Relaxed structures: CsKTeF6

Shear strain was applied to CsKTeF6 between [0001] and [11-20]. The strain is the decrease of the right angle between them, in hundredths of a radian. Indices refer to the conventional cell of the ordered crystal (P312). Only the atoms relaxed in the strained cells.

CsKTeF6 (P312), unstable to distortion according to a learned potential, relaxed in BEEF-vdW (VASP):
{"group": "P312", "cell": {"a": 6.68, "c": 5.848}, "sites": [["Cs", "1a", 0, 0, 0], ["F", "6l", 0.4098, 0.0652, 0.7008], ["K", "1d", "1/3", "2/3", 0.5], ["Te", "1f", "2/3", "1/3", 0.5]]}

CsKTeF6 (P312), unstable to distortion according to a learned potential, relaxed in PBEsol+D3 (SIESTA):
{"group": "P312", "cell": {"a": 6.558, "c": 5.494}, "sites": [["Cs", "1a", 0, 0, 0], ["F", "6l", 0.4039, 0.0571, 0.7121], ["K", "1d", "1/3", "2/3", 0.5], ["Te", "1f", "2/3", "1/3", 0.5]]}

CsKTeF6 (P312), +1.2% shear strain between [0001] and [11-20], relaxed in HSE06 (VASP):
{"group": "C2", "cell": {"a": 6.549, "b": 11.343, "c": 5.895, "beta": 90.69}, "sites": [["Cs", "2a", 0, 0.9998, 0], ["F", "4c", 0.1289, 0.5312, 0.3032], ["F", "4c", 0.1334, 0.7949, 0.3095], ["F", "4c", 0.2371, 0.1745, 0.3013], ["K", "2b", 0, 0.3339, 0.5], ["Te", "2b", 0, 0.6651, 0.5]]}

CsKTeF6 (P312), +1.2% shear strain between [0001] and [11-20], relaxed in PBEsol (VASP):
{"group": "C2", "cell": {"a": 6.488, "b": 11.237, "c": 5.816, "beta": 90.69}, "sites": [["Cs", "2a", 0, 0.9998, 0], ["F", "4c", 0.1266, 0.5307, 0.3012], ["F", "4c", 0.1382, 0.7978, 0.3018], ["F", "4c", 0.2316, 0.1718, 0.2995], ["K", "2b", 0, 0.3333, 0.5], ["Te", "2b", 0, 0.6664, 0.5]]}

CsKTeF6 (P312), +1.2% shear strain between [0001] and [11-20], relaxed in r2SCAN (VASP):
{"group": "C2", "cell": {"a": 6.525, "b": 11.301, "c": 5.774, "beta": 90.69}, "sites": [["Cs", "2a", 0, 0.9997, 0], ["F", "4c", 0.1259, 0.5304, 0.3005], ["F", "4c", 0.1379, 0.7962, 0.3026], ["F", "4c", 0.2337, 0.1738, 0.2982], ["K", "2b", 0, 0.3334, 0.5], ["Te", "2b", 0, 0.6659, 0.5]]}

CsKTeF6 (P312), +1.2% shear strain between [0001] and [11-20], relaxed in PBEsol+D3 (SIESTA):
{"group": "C2", "cell": {"a": 6.555, "b": 11.353, "c": 5.508, "beta": 90.69}, "sites": [["Cs", "2a", 0, 0.9996, 0], ["F", "4c", 0.1254, 0.5283, 0.2897], ["F", "4c", 0.1431, 0.7978, 0.2893], ["F", "4c", 0.2297, 0.1743, 0.2859], ["K", "2b", 0, 0.3331, 0.5], ["Te", "2b", 0, 0.6664, 0.5]]}

CsKTeF6 (P312), +2.4% shear strain between [0001] and [11-20], relaxed in HSE06 (VASP):
{"group": "C2", "cell": {"a": 6.549, "b": 11.343, "c": 5.895, "beta": 91.38}, "sites": [["Cs", "2a", 0, 0.9997, 0], ["F", "4c", 0.1301, 0.7941, 0.3118], ["F", "4c", 0.1308, 0.5305, 0.3025], ["F", "4c", 0.2366, 0.1763, 0.2996], ["K", "2b", 0, 0.3342, 0.5], ["Te", "2b", 0, 0.6643, 0.5]]}

CsKTeF6 (P312), +2.4% shear strain between [0001] and [11-20], relaxed in PBEsol (VASP):
{"group": "C2", "cell": {"a": 6.488, "b": 11.237, "c": 5.817, "beta": 91.38}, "sites": [["Cs", "2a", 0, 0.9995, 0], ["F", "4c", 0.1262, 0.5305, 0.3016], ["F", "4c", 0.1361, 0.7976, 0.3027], ["F", "4c", 0.2302, 0.1725, 0.2984], ["K", "2b", 0, 0.3333, 0.5], ["Te", "2b", 0, 0.666, 0.5]]}

CsKTeF6 (P312), +2.4% shear strain between [0001] and [11-20], relaxed in r2SCAN (VASP):
{"group": "C2", "cell": {"a": 6.525, "b": 11.301, "c": 5.775, "beta": 91.38}, "sites": [["Cs", "2a", 0, 0.9992, 0], ["F", "4c", 0.1308, 0.5291, 0.3004], ["F", "4c", 0.1337, 0.7951, 0.3066], ["F", "4c", 0.2347, 0.177, 0.2942], ["K", "2b", 0, 0.3337, 0.5], ["Te", "2b", 0, 0.6646, 0.5]]}

CsKTeF6 (P312), +2.4% shear strain between [0001] and [11-20], relaxed in PBEsol+D3 (SIESTA):
{"group": "C2", "cell": {"a": 6.555, "b": 11.353, "c": 5.508, "beta": 91.38}, "sites": [["Cs", "2a", 0, 0.9993, 0], ["F", "4c", 0.126, 0.5281, 0.2911], ["F", "4c", 0.1414, 0.7974, 0.29], ["F", "4c", 0.2289, 0.1753, 0.2837], ["K", "2b", 0, 0.333, 0.5], ["Te", "2b", 0, 0.6661, 0.5]]}

CsKTeF6 (P312), +3.6% shear strain between [0001] and [11-20], relaxed in HSE06 (VASP):
{"group": "C2", "cell": {"a": 6.55, "b": 11.343, "c": 5.896, "beta": 92.06}, "sites": [["Cs", "2a", 0, 0.9996, 0], ["F", "4c", 0.1277, 0.7936, 0.313], ["F", "4c", 0.1311, 0.5302, 0.3023], ["F", "4c", 0.2355, 0.1773, 0.2985], ["K", "2b", 0, 0.3344, 0.5], ["Te", "2b", 0, 0.6638, 0.5]]}

CsKTeF6 (P312), +3.6% shear strain between [0001] and [11-20], relaxed in PBEsol (VASP):
{"group": "C2", "cell": {"a": 6.489, "b": 11.237, "c": 5.817, "beta": 92.06}, "sites": [["Cs", "2a", 0, 0.9992, 0], ["F", "4c", 0.1257, 0.5304, 0.3019], ["F", "4c", 0.134, 0.7973, 0.3034], ["F", "4c", 0.2287, 0.1731, 0.2972], ["K", "2b", 0, 0.3333, 0.5], ["Te", "2b", 0, 0.6658, 0.5]]}

CsKTeF6 (P312), +3.6% shear strain between [0001] and [11-20], relaxed in r2SCAN (VASP):
{"group": "C2", "cell": {"a": 6.526, "b": 11.301, "c": 5.775, "beta": 92.06}, "sites": [["Cs", "2a", 0, 0.9989, 0], ["F", "4c", 0.131, 0.7944, 0.3085], ["F", "4c", 0.1329, 0.5286, 0.3008], ["F", "4c", 0.2344, 0.1787, 0.292], ["K", "2b", 0, 0.3339, 0.5], ["Te", "2b", 0, 0.6639, 0.5]]}

CsKTeF6 (P312), +3.6% shear strain between [0001] and [11-20], relaxed in BEEF-vdW (VASP):
{"group": "C2", "cell": {"a": 6.683, "b": 11.573, "c": 5.843, "beta": 92.06}, "sites": [["Cs", "2a", 0, 0.9991, 0], ["F", "4c", 0.122, 0.5322, 0.3005], ["F", "4c", 0.1339, 0.7943, 0.3015], ["F", "4c", 0.2339, 0.1744, 0.295], ["K", "2b", 0, 0.3332, 0.5], ["Te", "2b", 0, 0.6659, 0.5]]}

CsKTeF6 (P312), +3.6% shear strain between [0001] and [11-20], relaxed in PBEsol+D3 (SIESTA):
{"group": "C2", "cell": {"a": 6.556, "b": 11.353, "c": 5.509, "beta": 92.07}, "sites": [["Cs", "2a", 0, 0.9989, 0], ["F", "4c", 0.1264, 0.528, 0.2924], ["F", "4c", 0.1398, 0.7971, 0.2908], ["F", "4c", 0.2279, 0.1761, 0.2817], ["K", "2b", 0, 0.3329, 0.5], ["Te", "2b", 0, 0.6658, 0.5]]}
